Nb4C3N (P-6m2)

Nb4C3N was modelled from NbN (P-6m2) by replacing 75% of the N by C in an ordered pattern, then rearranging the N and C atoms into a pattern of space group P-6m2.

How was it computed?
r2SCAN: meta-GGA DFT (VASP), gave the structure
PBE: plane-wave DFT (VASP), relaxed for itself
MACE-MPA-0: machine-learned potential, relaxed for itself

Computing times, on virtual CPUs of a shared server
Method | k-points | One run
r2SCAN (VASP) | 8×8×14 | not given
r2SCAN (GPAW) | 8×8×14 | 8.1 min on 8 CPUs
PBE (VASP) | 8×8×14 | not given
SCAN (GPAW) | 8×8×14 | 8.4 min on 8 CPUs
MACE-MPA-0 | n/a | under 1 s on 1 CPU
One run is the wall time to compute the 8-atom cell from scratch, at fixed geometry with those k-points, plus any analysis of its bands, orbitals and charges, which differs between methods.

The density of states is a broadened average over interpolated bands, and can be 20% or more from the value at the Fermi level itself. The formation energy's elemental references include diamond-cubic C.

Where are the atoms?
{"space_group": "P-6m2 (No. 187)", "abc_angstrom": [6.061, 6.061, 2.862], "angles": [90, 90, 120], "sites": [["N", "1c", 0.3333, 0.6667, 0], ["C", "3j", 0.3353, 0.1677, 0], ["Nb", "3k", 0.5014, 0.0029, 0.5], ["Nb", "1b", 0, 0, 0.5]]}

What does the calculation predict?
Property | r2SCAN | PBE | MACE-MPA-0
Formation energy (eV/atom) | −0.558 | −0.464 | −0.403
Bulk modulus (GPa) | n/a | n/a | 319
Density of states within 0.4 eV of E_F (states/eV per atom) | 0.62 | 0.65 | n/a

What is known of its stability?
At 0 K, MACE-MPA-0 finds no imaginary vibration in a supercell of 16 atoms.